Relaxed structures: AuBi2

Films of AuBi2 with (111) faces were cut to different thicknesses. Each has the bulk's composition, and bare surfaces. The in-plane lattice was held at the bulk's, and all atoms relaxed.

The (111) surface of AuBi2 (Fm-3m), 4.1 Å film, relaxed in PBE (VASP):
3
Lattice="5.0068 0 0 -2.5034 4.336 0 0 0 15.0438" pbc="T T F"
Bi 0 0 6.698
Au 2.503 1.445 7.522
Bi 0 2.891 8.346

The (111) surface of AuBi2 (Fm-3m), 8.2 Å film, relaxed in PBE (VASP):
6
Lattice="5.0068 0 0 -2.5034 4.336 0 0 0 19.1315" pbc="T T F"
Bi 0 0 6.571
Au 2.503 1.445 7.469
Bi 0 2.891 8.46
Bi 2.503 1.445 10.671
Au 0 2.891 11.662
Bi 0 0 12.56

The (111) surface of AuBi2 (Fm-3m), 12.3 Å film, relaxed in PBE (VASP):
9
Lattice="5.0068 0 0 -2.5034 4.336 0 0 0 23.2192" pbc="T T F"
Bi 0 0 6.521
Au 2.503 1.445 7.449
Bi 0 2.891 8.471
Bi 2.503 1.445 10.593
Au 0 2.891 11.61
Bi 0 0 12.626
Bi 0 2.891 14.748
Au 0 0 15.771
Bi 2.503 1.445 16.698

The (111) surface of AuBi2 (Fm-3m), 16.4 Å film, relaxed in PBE (VASP):
12
Lattice="5.0068 0 0 -2.5034 4.336 0 0 0 27.3069" pbc="T T F"
Bi 0 0 6.487
Au 2.503 1.445 7.445
Bi 0 2.891 8.454
Bi 2.503 1.445 10.568
Au 0 2.891 11.59
Bi 0 0 12.636
Bi 0 2.891 14.671
Au 0 0 15.717
Bi 2.503 1.445 16.739
Bi 0 0 18.853
Au 2.503 1.445 19.862
Bi 0 2.891 20.82
